TaNbTe4 (P-3m1)

This crystal was built from TaNbS4 (P-3m1; itself made from TaS2 by substitution) by replacing S by Te.

Structure relaxed by PBE+D3(BJ) in the program VASP.

Computing times, on virtual CPUs of a shared server
Method | k-points | One run
PBE+D3(BJ) (VASP) | 10×10×1 | 3.4 min on 2 CPUs
One run is the wall time to compute the 12-atom cell from scratch, at fixed geometry with those k-points, plus any analysis of its bands, orbitals and charges, which differs between methods.

The density of states is a broadened average over interpolated bands, and can be 20% or more from the value at the Fermi level itself.

The crystal is trigonal (P-3m1). Its primitive cell in POSCAR format:
TaNbTe4
1.0
3.1475 1.8172 0
-3.1475 1.8172 0
0 0 26.6636
Te Nb Ta
8 2 2
Direct
0.6667 0.3333 0.805
0.3333 0.6667 0.6928
0.6667 0.3333 0.0573
0.3333 0.6667 0.9427
0.6667 0.3333 0.3072
0.3333 0.6667 0.195
0.6667 0.3333 0.5549
0.3333 0.6667 0.4451
0 0 0.6238
0 0 0.3762
0 0 0.8738
0 0 0.1262

Property | PBE+D3(BJ)
Formation energy (eV/atom) | −0.365
Volume per atom (Å³) | 25.42
Density of states within 0.4 eV of E_F (states/eV per atom) | 0.58

It has no band gap in PBE+D3(BJ), and the states at the Fermi level are mainly Nb d, Ta d and Te p.